Relaxed structures: Ti3Sn

In Ti3Sn, one Sn atom in 6 was replaced by Ga or In. All runs used one cell of 24 atoms, in which the atoms and the lattice relaxed.

Ti3Sn (P63/mmc), relaxed in vdW-DF2 (VASP):
{"group": "P6_3/mmc", "cell": {"a": 6.01, "c": 4.837}, "sites": [["Sn", "2c", "1/3", "2/3", 0.25], ["Ti", "6h", 0.1624, 0.3247, 0.75]]}

Ti3Sn (P63/mmc), relaxed in r2SCAN+D3(BJ)-ATM (our DFT code):
{"group": "P6_3/mmc", "cell": {"a": 5.864, "c": 4.729}, "sites": [["Sn", "2c", "1/3", "2/3", 0.25], ["Ti", "6h", 0.1647, 0.3293, 0.75]]}

Ga substituting for Sn in Ti3Sn (P63/mmc), 1 in 6, relaxed in r2SCAN (our DFT code):
{"group": "R32", "cell": {"a": 10.143, "c": 14.189}, "sites": [["Ga", "3b", 0, 0, 0.5], ["Sn", "6c", 0, 0, 0.1668], ["Sn", "9d", 0, 0.3326, 0], ["Ti", "9d", 0, 0.8294, 0], ["Ti", "9e", 0, 0.5036, 0.5], ["Ti", "18f", 0.0004, 0.8351, 0.3364], ["Ti", "18f", 0.0061, 0.5035, 0.1662]]}

Ga substituting for Sn in Ti3Sn (P63/mmc), 1 in 6, relaxed in PBEsol (our DFT code):
{"group": "R32", "cell": {"a": 10.055, "c": 14.061}, "sites": [["Ga", "3b", 0, 0, 0.5], ["Sn", "6c", 0, 0, 0.1664], ["Sn", "9d", 0, 0.3323, 0], ["Ti", "9d", 0, 0.8283, 0], ["Ti", "9e", 0, 0.5039, 0.5], ["Ti", "18f", 0.0006, 0.8349, 0.3362], ["Ti", "18f", 0.0064, 0.5043, 0.1661]]}

Ga substituting for Sn in Ti3Sn (P63/mmc), 1 in 6, relaxed in vdW-DF2 (VASP):
{"group": "R32", "cell": {"a": 10.346, "c": 14.462}, "sites": [["Ga", "3a", 0, 0, 0], ["Sn", "6c", 0, 0, 0.3341], ["Sn", "9e", 0, 0.3322, 0.5], ["Ti", "9d", 0, 0.5068, 0], ["Ti", "9e", 0, 0.8253, 0.5], ["Ti", "18f", 0.0005, 0.834, 0.8365], ["Ti", "18f", 0.0073, 0.5059, 0.666]]}

Ga substituting for Sn in Ti3Sn (P63/mmc), 1 in 6, relaxed in r2SCAN+D3(BJ)-ATM (our DFT code):
{"group": "R32", "cell": {"a": 10.104, "c": 14.132}, "sites": [["Ga", "3b", 0, 0, 0.5], ["Sn", "6c", 0, 0, 0.1667], ["Sn", "9d", 0, 0.3325, 0], ["Ti", "9d", 0, 0.8292, 0], ["Ti", "9e", 0, 0.5036, 0.5], ["Ti", "18f", 0.0004, 0.8351, 0.3364], ["Ti", "18f", 0.0061, 0.5035, 0.1661]]}

Ga substituting for Sn in Ti3Sn (P63/mmc), 1 in 6, relaxed in HSE06 (our DFT code):
{"group": "R32", "cell": {"a": 10.106, "c": 14.154}, "sites": [["Ga", "3b", 0, 0, 0.5], ["Sn", "6c", 0, 0, 0.1665], ["Sn", "9d", 0, 0.3325, 0], ["Ti", "9d", 0, 0.8292, 0], ["Ti", "9e", 0, 0.503, 0.5], ["Ti", "18f", 0.0002, 0.8357, 0.6637], ["Ti", "18f", 0.0057, 0.5027, 0.1661]]}

In substituting for Sn in Ti3Sn (P63/mmc), 1 in 6, relaxed in r2SCAN (our DFT code):
{"group": "R32", "cell": {"a": 10.203, "c": 14.259}, "sites": [["In", "3a", 0, 0, 0], ["Sn", "6c", 0, 0, 0.3331], ["Sn", "9e", 0, 0.3335, 0.5], ["Ti", "9d", 0, 0.5025, 0], ["Ti", "9e", 0, 0.8319, 0.5], ["Ti", "18f", 0.0003, 0.8313, 0.1668], ["Ti", "18f", 0.0004, 0.5013, 0.3334]]}

In substituting for Sn in Ti3Sn (P63/mmc), 1 in 6, relaxed in PBEsol (our DFT code):
{"group": "R32", "cell": {"a": 10.112, "c": 14.125}, "sites": [["In", "3a", 0, 0, 0], ["Sn", "6c", 0, 0, 0.3331], ["Sn", "9e", 0, 0.3334, 0.5], ["Ti", "9d", 0, 0.5031, 0], ["Ti", "9e", 0, 0.8314, 0.5], ["Ti", "18f", 0.0001, 0.8304, 0.1668], ["Ti", "18f", 0.0003, 0.502, 0.3333]]}

In substituting for Sn in Ti3Sn (P63/mmc), 1 in 6, relaxed in vdW-DF2 (VASP):
{"group": "R32", "cell": {"a": 10.409, "c": 14.527}, "sites": [["In", "3b", 0, 0, 0.5], ["Sn", "6c", 0, 0, 0.1668], ["Sn", "9d", 0, 0.3335, 0], ["Ti", "9d", 0, 0.8295, 0], ["Ti", "9e", 0, 0.5047, 0.5], ["Ti", "18f", 0.0002, 0.829, 0.6667], ["Ti", "18f", 0.0002, 0.5035, 0.8334]]}

In substituting for Sn in Ti3Sn (P63/mmc), 1 in 6, relaxed in r2SCAN+D3(BJ)-ATM (our DFT code):
{"group": "R32", "cell": {"a": 10.159, "c": 14.2}, "sites": [["In", "3b", 0, 0, 0.5], ["Sn", "6c", 0, 0, 0.1669], ["Sn", "9d", 0, 0.3335, 0], ["Ti", "9d", 0, 0.8319, 0], ["Ti", "9e", 0, 0.5025, 0.5], ["Ti", "18f", 0.0003, 0.8314, 0.6668], ["Ti", "18f", 0.0003, 0.5013, 0.8334]]}

In substituting for Sn in Ti3Sn (P63/mmc), 1 in 6, relaxed in HSE06 (our DFT code):
{"group": "R32", "cell": {"a": 10.158, "c": 14.227}, "sites": [["In", "3a", 0, 0, 0], ["Sn", "6c", 0, 0, 0.3333], ["Sn", "9e", 0, 0.3336, 0.5], ["Ti", "9d", 0, 0.5019, 0], ["Ti", "9e", 0, 0.8322, 0.5], ["Ti", "18f", 0.0006, 0.8325, 0.1669], ["Ti", "18f", 0.0007, 0.5007, 0.3334]]}
